Relaxed structures: Rb2Te5

Films of Rb2Te5 with (110) faces were cut to different thicknesses. Each has the bulk's composition, and bare surfaces. The in-plane lattice was held at the bulk's, and all atoms relaxed.

The (110) surface of Rb2Te5 (C2/m), 6.7 Å film, relaxed in HSE06:
7
Lattice="5.7882 0.0332 0 -2.6579 7.0166 0 0 0 17.5407" pbc="T T F"
Te -1.852 5.586 6.508
Rb 4.773 1.888 6.667
Te 1.916 4.229 7.735
Te 0.035 6.372 8.77
Te 0.811 1.499 9.806
Rb 3.743 3.872 10.873
Te 4.58 0.141 11.033

The (110) surface of Rb2Te5 (C2/m), 6.7 Å film, relaxed in PBEsol:
7
Lattice="5.791 0.0007 0 -2.6968 6.7765 0 0 0 17.5407" pbc="T T F"
Te -1.891 5.336 6.548
Rb 4.73 1.714 6.709
Te 1.826 3.942 7.753
Te 0.001 6.141 8.77
Te 0.872 1.563 9.787
Rb 3.759 3.792 10.831
Te 4.589 0.169 10.993

The (110) surface of Rb2Te5 (C2/m), 6.7 Å film, relaxed in r2SCAN:
7
Lattice="5.8266 0.0302 0 -2.6789 6.9727 0 0 0 17.5407" pbc="T T F"
Te -1.869 5.539 6.49
Rb 4.781 1.849 6.684
Te 1.922 4.164 7.709
Te 0.032 6.331 8.77
Te 0.821 1.525 9.832
Rb 3.788 3.87 10.857
Te 4.612 0.151 11.051

The (110) surface of Rb2Te5 (C2/m), 13.5 Å film, relaxed in HSE06:
14
Lattice="5.7882 0.0332 0 -2.6579 7.0166 0 0 0 24.2866" pbc="T T F"
Te -1.812 5.668 6.377
Rb 4.781 1.955 6.581
Te 1.999 4.249 7.612
Te 0.005 6.39 8.58
Te 0.872 1.514 9.653
Te 4.623 0.169 10.923
Rb 3.81 3.963 10.895
Rb 1.61 1.12 13.391
Te 0.797 4.914 13.363
Te -1.24 3.536 14.634
Te 2.757 5.709 15.706
Te 3.421 0.834 16.674
Rb 0.639 3.127 17.706
Te -1.214 6.398 17.909

The (110) surface of Rb2Te5 (C2/m), 13.5 Å film, relaxed in PBEsol:
14
Lattice="5.791 0.0007 0 -2.6968 6.7765 0 0 0 24.2866" pbc="T T F"
Te -1.891 5.345 6.508
Rb 4.711 1.715 6.724
Te 1.867 3.911 7.767
Te -0.059 6.075 8.706
Te 0.869 1.504 9.755
Rb 3.788 3.785 10.917
Te 4.55 0.11 11.029
Te 0.846 4.759 13.258
Rb 1.608 1.085 13.369
Te -1.264 3.364 14.532
Te 2.758 5.571 15.581
Te 3.529 0.959 16.52
Rb 0.685 3.154 17.562
Te -1.201 6.3 17.778

The (110) surface of Rb2Te5 (C2/m), 13.5 Å film, relaxed in r2SCAN:
14
Lattice="5.8266 0.0302 0 -2.6789 6.9727 0 0 0 24.2866" pbc="T T F"
Te -1.828 5.622 6.376
Rb 4.799 1.921 6.609
Te 1.995 4.205 7.613
Te 0.012 6.354 8.608
Te 0.872 1.558 9.697
Rb 3.832 3.948 10.883
Te 4.644 0.188 10.962
Te 0.81 4.859 13.325
Rb 1.622 1.1 13.403
Te -1.244 3.459 14.589
Te 2.762 5.666 15.679
Te 3.459 0.842 16.673
Rb 0.655 3.126 17.678
Te -1.223 6.368 17.911

The (110) surface of Rb2Te5 (C2/m), 20.2 Å film, relaxed in HSE06:
21
Lattice="5.7882 0.0332 0 -2.6579 7.0166 0 0 0 31.0326" pbc="T T F"
Te -1.787 5.714 6.267
Rb 4.804 2 6.468
Te 2.022 4.297 7.504
Te 0.038 6.439 8.467
Te 0.906 1.576 9.532
Te 4.659 0.228 10.797
Rb 3.827 4.005 10.79
Rb 1.615 1.17 13.296
Te 0.853 4.976 13.254
Te -1.157 3.555 14.524
Te 2.728 5.728 15.516
Te 3.482 0.85 16.509
Rb 0.71 3.236 17.736
Te -1.186 6.446 17.779
Rb 4.286 0.434 20.242
Te 3.454 4.21 20.236
Te 1.418 2.83 21.5
Te -0.371 4.982 22.566
Te 0.302 0.109 23.529
Rb 3.309 2.438 24.565
Te 1.454 5.708 24.766

The (110) surface of Rb2Te5 (C2/m), 20.2 Å film, relaxed in PBEsol:
21
Lattice="5.791 0.0007 0 -2.6968 6.7765 0 0 0 31.0326" pbc="T T F"
Te -1.882 5.353 6.507
Rb 4.72 1.723 6.72
Te 1.875 3.918 7.766
Te -0.048 6.082 8.706
Te 0.882 1.518 9.751
Rb 3.786 3.781 10.921
Te 4.564 0.119 11.023
Te 0.855 4.751 13.239
Rb 1.599 1.072 13.38
Te -1.229 3.327 14.548
Te 2.698 5.505 15.516
Te 3.532 0.906 16.484
Rb 0.703 3.161 17.653
Te -1.25 6.259 17.794
Te 3.53 4.115 20.01
Rb 4.307 0.453 20.111
Te 1.421 2.715 21.281
Te -0.346 4.928 22.327
Te 0.427 0.315 23.266
Rb 3.374 2.511 24.312
Te 1.488 5.656 24.526

The (110) surface of Rb2Te5 (C2/m), 20.2 Å film, relaxed in r2SCAN:
21
Lattice="5.8266 0.0302 0 -2.6789 6.9727 0 0 0 31.0326" pbc="T T F"
Te -1.799 5.662 6.279
Rb 4.825 1.959 6.51
Te 2.022 4.243 7.516
Te 0.047 6.394 8.509
Te 0.909 1.61 9.593
Rb 3.859 3.987 10.793
Te 4.682 0.238 10.853
Te 0.86 4.92 13.227
Rb 1.636 1.15 13.32
Te -1.173 3.493 14.506
Te 2.743 5.689 15.516
Te 3.511 0.883 16.526
Rb 0.702 3.226 17.713
Te -1.201 6.429 17.805
Rb 4.306 0.419 20.24
Te 3.483 4.168 20.18
Te 1.429 2.766 21.439
Te -0.388 4.954 22.524
Te 0.316 0.132 23.516
Rb 3.34 2.447 24.523
Te 1.458 5.687 24.753
